Orthorhombic LaCr2B6 from first principles

LaCr2B6 was modelled from ThCr2B6 (Immm) by replacing Th by La.

Method
Structure relaxed by r2SCAN in our DFT code. Relaxed separately: PBEsol (our DFT code) and the machine-learned potential SevenNet-l3i5.

Computing times, on virtual CPUs of a shared Intel Xeon (Granite Rapids) server
Method | k-points | One run
r2SCAN (our DFT code) | 11×11×11 | 3.4 min on 2 CPUs
r2SCAN (VASP) | 11×11×11 | not given
PBEsol (our DFT code) | 11×11×11 | 2.2 min on 1 CPU
MS2 (VASP) | 11×11×11 | not given
SevenNet-l3i5 | n/a | 1.2 s on 1 CPU
One run is the wall time to compute the 9-atom cell from scratch, at fixed geometry with those k-points, plus any analysis of its bands, orbitals and charges, which differs between methods.

The properties listed below are for a state with no moment on Cr. The density of states is a broadened average over interpolated bands, and can be 20% or more from the value at the Fermi level itself.

Structure
data_LaCr2B6
_symmetry_space_group_name_H-M 'Immm'
_symmetry_Int_Tables_number 71
_cell_length_a 3.088
_cell_length_b 6.621
_cell_length_c 8.396
_cell_angle_alpha 90
_cell_angle_beta 90
_cell_angle_gamma 90
loop_
_atom_site_label
_atom_site_fract_x
_atom_site_fract_y
_atom_site_fract_z
B1 0 0.2333 0.3019
B2 0 0.1362 0.5
Cr1 0 0.5 0.1543
La1 0 0 0

Properties
Property | Method and value
Formation energy (eV/atom) | r2SCAN gives −0.497, PBEsol gives −0.579, SevenNet-l3i5 gives −0.580
Volume per atom (Å³) | r2SCAN gives 9.54, PBEsol gives 9.37, SevenNet-l3i5 gives 9.58
Bulk modulus (GPa) | SevenNet-l3i5 gives 222
Density of states at E_F (states/eV per atom) | r2SCAN gives 0.42, PBEsol gives 0.44
Highest phonon at Γ (cm⁻¹) | PBEsol gives 836, SevenNet-l3i5 gives 878

It has no band gap in r2SCAN, and the states at the Fermi level are mainly Cr d.

Stability
At 0 K, PBEsol finds no imaginary vibration at the zone centre.